Relaxed structures: Pb4SSe2Te

In Pb4SSe2Te, every Pb atom was replaced by Zn, Cd or Sn. Each began in the structure of Pb4SSe2Te, and the atoms and the lattice relaxed within its symmetry.

Pb4SSe2Te (P4/mmm), relaxed in BEEF-vdW (VASP):
{"group": "P4/mmm", "cell": {"a": 4.478, "c": 12.631}, "sites": [["Pb", "1c", 0.5, 0.5, 0], ["Pb", "1d", 0.5, 0.5, 0.5], ["Pb", "2g", 0, 0, 0.2629], ["S", "1b", 0, 0, 0.5], ["Se", "2h", 0.5, 0.5, 0.254], ["Te", "1a", 0, 0, 0]]}

Zn4SSe2Te (P4/mmm), unstable to distortion according to a learned potential, relaxed in PBEsol (our DFT code):
{"group": "P4/mmm", "cell": {"a": 3.777, "c": 10.626}, "sites": [["S", "1b", 0, 0, 0.5], ["Se", "2h", 0.5, 0.5, 0.262], ["Te", "1a", 0, 0, 0], ["Zn", "1c", 0.5, 0.5, 0], ["Zn", "1d", 0.5, 0.5, 0.5], ["Zn", "2g", 0, 0, 0.2722]]}

Zn4SSe2Te (P4/mmm), unstable to distortion according to a learned potential, relaxed in BEEF-vdW (VASP):
{"group": "P4/mmm", "cell": {"a": 3.884, "c": 10.987}, "sites": [["S", "1b", 0, 0, 0.5], ["Se", "2h", 0.5, 0.5, 0.266], ["Te", "1a", 0, 0, 0], ["Zn", "1c", 0.5, 0.5, 0], ["Zn", "1d", 0.5, 0.5, 0.5], ["Zn", "2g", 0, 0, 0.2758]]}

Cd4SSe2Te (P4/mmm), unstable to distortion according to a learned potential, relaxed in BEEF-vdW (VASP):
{"group": "P4/mmm", "cell": {"a": 4.144, "c": 11.674}, "sites": [["Cd", "1c", 0.5, 0.5, 0], ["Cd", "1d", 0.5, 0.5, 0.5], ["Cd", "2g", 0, 0, 0.2697], ["S", "1b", 0, 0, 0.5], ["Se", "2h", 0.5, 0.5, 0.26], ["Te", "1a", 0, 0, 0]]}

Sn4SSe2Te (P4/mmm), unstable to distortion according to a learned potential, relaxed in BEEF-vdW (VASP):
{"group": "P4/mmm", "cell": {"a": 4.379, "c": 12.299}, "sites": [["S", "1b", 0, 0, 0.5], ["Se", "2h", 0.5, 0.5, 0.2538], ["Sn", "1c", 0.5, 0.5, 0], ["Sn", "1d", 0.5, 0.5, 0.5], ["Sn", "2g", 0, 0, 0.2638], ["Te", "1a", 0, 0, 0]]}

Sn4SSe2Te (P4/mmm), held on the lattice of Pb4SSe2Te, relaxed in r2SCAN (our DFT code):
{"group": "P4/mmm", "cell": {"a": 4.41, "c": 12.438}, "sites": [["S", "1b", 0, 0, 0.5], ["Se", "2h", 0.5, 0.5, 0.2563], ["Sn", "1c", 0.5, 0.5, 0], ["Sn", "1d", 0.5, 0.5, 0.5], ["Sn", "2g", 0, 0, 0.2662], ["Te", "1a", 0, 0, 0]]}

Sn4SSe2Te (P4/mmm), held on the lattice of Pb4SSe2Te, relaxed in BEEF-vdW (VASP):
{"group": "P4/mmm", "cell": {"a": 4.478, "c": 12.631}, "sites": [["S", "1b", 0, 0, 0.5], ["Se", "2h", 0.5, 0.5, 0.2565], ["Sn", "1c", 0.5, 0.5, 0], ["Sn", "1d", 0.5, 0.5, 0.5], ["Sn", "2g", 0, 0, 0.2663], ["Te", "1a", 0, 0, 0]]}
